Cubic Ta3TiMn8Ga4 from first principles

This crystal was modelled from TiMn2Al (Fm-3m) by replacing 75% of the Ti by Ta in an ordered pattern, then replacing Al by Ga.

Method
We optimised the atoms and lattice with plane-wave PBEsol in GPAW, keeping the symmetry. For comparison we relaxed it with the machine-learned potential PET-OMat-S.

Computing times, on virtual CPUs of a shared Intel Xeon server
Method | k-points | One run
PBEsol (GPAW) | 6×6×6 | 3.9 min on 8 CPUs
r2SCAN (VASP) | 6×6×6 | not given
rMS-RPBEl (VASP) | 6×6×6 | not given
PET-OMat-S | n/a | under 1 s on 1 CPU
PBEsol+DMFT (w2dynamics) | 6×6×6 | not given
One run is the wall time to compute the 16-atom cell from scratch, at fixed geometry with those k-points, plus any analysis of its bands, orbitals and charges, which differs between methods. DMFT's k-points and times are for primitive cells, which can have fewer atoms, and one run covers its bands and all the iterations of its loop.

The formation energy's elemental references include antiferromagnetic fcc Mn. The density of states is a broadened average over interpolated bands, and can be 20% or more from the value at the Fermi level itself. The spins were started parallel, and another order may lie lower.

Structure
data_Ta3TiMn8Ga4
_symmetry_space_group_name_H-M 'Pm-3m'
_symmetry_Int_Tables_number 221
_cell_length_a 5.92
_cell_length_b 5.92
_cell_length_c 5.92
_cell_angle_alpha 90
_cell_angle_beta 90
_cell_angle_gamma 90
loop_
_atom_site_label
_atom_site_fract_x
_atom_site_fract_y
_atom_site_fract_z
Ga1 0 0.5 0.5
Ga2 0 0 0
Ta1 0 0 0.5
Ti1 0.5 0.5 0.5
Mn1 0.2512 0.2512 0.2512

Stability
At 0 K, PET-OMat-S finds no imaginary vibration at the zone centre.

Properties
Property | PBEsol | PET-OMat-S
Formation energy (eV/atom) | −0.243 | −0.250
Spin moment per atom (μB) | 0.55 | n/a
Volume per atom (Å³) | 12.97 | 13.27
Bulk modulus (GPa) | n/a | 186
Density of states within 0.4 eV of E_F (states/eV per atom) | 0.74 | n/a

It has no band gap in PBEsol, and the states at the Fermi level are mainly Mn d. Dynamical mean-field theory (PBEsol+DMFT in w2dynamics; U = 6 eV and J = 0.76 eV on Mn d) describes the paramagnet at 600 K. Such results depend on U and J. The paramagnet is a metal whose quasiparticles are damped, so its mass enhancement is rough. It has a mass enhancement of 2.3 and unscreened d moments of up to 1.1 μB.